Relaxed structures: Li2GaAlSe4

In Li2GaAlSe4, every Li atom was replaced by Ag or Au. Each began in the structure of Li2GaAlSe4, and the atoms and the lattice relaxed within its symmetry.

Li2GaAlSe4 (I-42m), relaxed in LDA (VASP):
{"group": "I-42m", "cell": {"a": 5.445, "c": 11.854}, "sites": [["Al", "2b", 0, 0, 0.5], ["Ga", "2a", 0, 0, 0], ["Li", "4d", 0, 0.5, 0.25], ["Se", "8i", 0.249, 0.249, 0.6208]]}

Li2GaAlSe4 (I-42m), relaxed in optPBE-vdW (VASP):
{"group": "I-42m", "cell": {"a": 5.585, "c": 12.132}, "sites": [["Al", "2b", 0, 0, 0.5], ["Ga", "2a", 0, 0, 0], ["Li", "4d", 0, 0.5, 0.25], ["Se", "8i", 0.247, 0.247, 0.6202]]}

Li2GaAlSe4 (I-42m), relaxed in r2SCAN+D3(BJ) (GPAW):
{"group": "I-42m", "cell": {"a": 5.488, "c": 12.013}, "sites": [["Al", "2b", 0, 0, 0.5], ["Ga", "2a", 0, 0, 0], ["Li", "4d", 0, 0.5, 0.25], ["Se", "8i", 0.2481, 0.2481, 0.6192]]}

Li2GaAlSe4 (I-42m), relaxed in PBE0+SOC (our DFT code):
{"group": "I-42m", "cell": {"a": 5.512, "c": 12.092}, "sites": [["Al", "2b", 0, 0, 0.5], ["Ga", "2a", 0, 0, 0], ["Li", "4d", 0, 0.5, 0.25], ["Se", "8i", 0.2481, 0.2481, 0.6184]]}

Li2GaAlSe4 (I-42m), relaxed in PBEsol+D3(BJ) (SIESTA):
{"group": "I-42m", "cell": {"a": 5.467, "c": 11.82}, "sites": [["Al", "2b", 0, 0, 0.5], ["Ga", "2a", 0, 0, 0], ["Li", "4d", 0, 0.5, 0.25], ["Se", "8i", 0.248, 0.248, 0.6224]]}

Ag2GaAlSe4 (I-42m), relaxed in optPBE-vdW (VASP):
{"group": "I-42m", "cell": {"a": 5.665, "c": 12.866}, "sites": [["Ag", "4d", 0, 0.5, 0.25], ["Al", "2b", 0, 0, 0.5], ["Ga", "2a", 0, 0, 0], ["Se", "8i", 0.247, 0.247, 0.6118]]}

Ag2GaAlSe4 (I-42m), relaxed in PBE0+SOC (our DFT code):
{"group": "I-42m", "cell": {"a": 5.593, "c": 12.721}, "sites": [["Ag", "4d", 0, 0.5, 0.25], ["Al", "2b", 0, 0, 0.5], ["Ga", "2a", 0, 0, 0], ["Se", "8i", 0.2482, 0.2482, 0.6106]]}

Au2GaAlSe4 (I-42m), unstable to distortion according to a learned potential, relaxed in LDA (VASP):
{"group": "I-42m", "cell": {"a": 5.633, "c": 11.871}, "sites": [["Al", "2b", 0, 0, 0.5], ["Au", "4d", 0, 0.5, 0.25], ["Ga", "2a", 0, 0, 0], ["Se", "8i", 0.249, 0.249, 0.617]]}

Au2GaAlSe4 (I-42m), unstable to distortion according to a learned potential, relaxed in optPBE-vdW (VASP):
{"group": "I-42m", "cell": {"a": 5.73, "c": 12.519}, "sites": [["Al", "2b", 0, 0, 0.5], ["Au", "4d", 0, 0.5, 0.25], ["Ga", "2a", 0, 0, 0], ["Se", "8i", 0.2468, 0.2468, 0.6145]]}

Au2GaAlSe4 (I-42m), unstable to distortion according to a learned potential, relaxed in r2SCAN+D3(BJ) (GPAW):
{"group": "I-42m", "cell": {"a": 5.609, "c": 12.307}, "sites": [["Al", "2b", 0, 0, 0.5], ["Au", "4d", 0, 0.5, 0.25], ["Ga", "2a", 0, 0, 0], ["Se", "8i", 0.2482, 0.2482, 0.6137]]}

Au2GaAlSe4 (I-42m), unstable to distortion according to a learned potential, relaxed in PBE0+SOC (our DFT code):
{"group": "I-42m", "cell": {"a": 5.648, "c": 12.199}, "sites": [["Al", "2b", 0, 0, 0.5], ["Au", "4d", 0, 0.5, 0.25], ["Ga", "2a", 0, 0, 0], ["Se", "8i", 0.2484, 0.2484, 0.6141]]}

Au2GaAlSe4 (I-42m), unstable to distortion according to a learned potential, relaxed in PBEsol+D3(BJ) (SIESTA):
{"group": "I-42m", "cell": {"a": 5.597, "c": 12.257}, "sites": [["Al", "2b", 0, 0, 0.5], ["Au", "4d", 0, 0.5, 0.25], ["Ga", "2a", 0, 0, 0], ["Se", "8i", 0.2481, 0.2481, 0.6151]]}
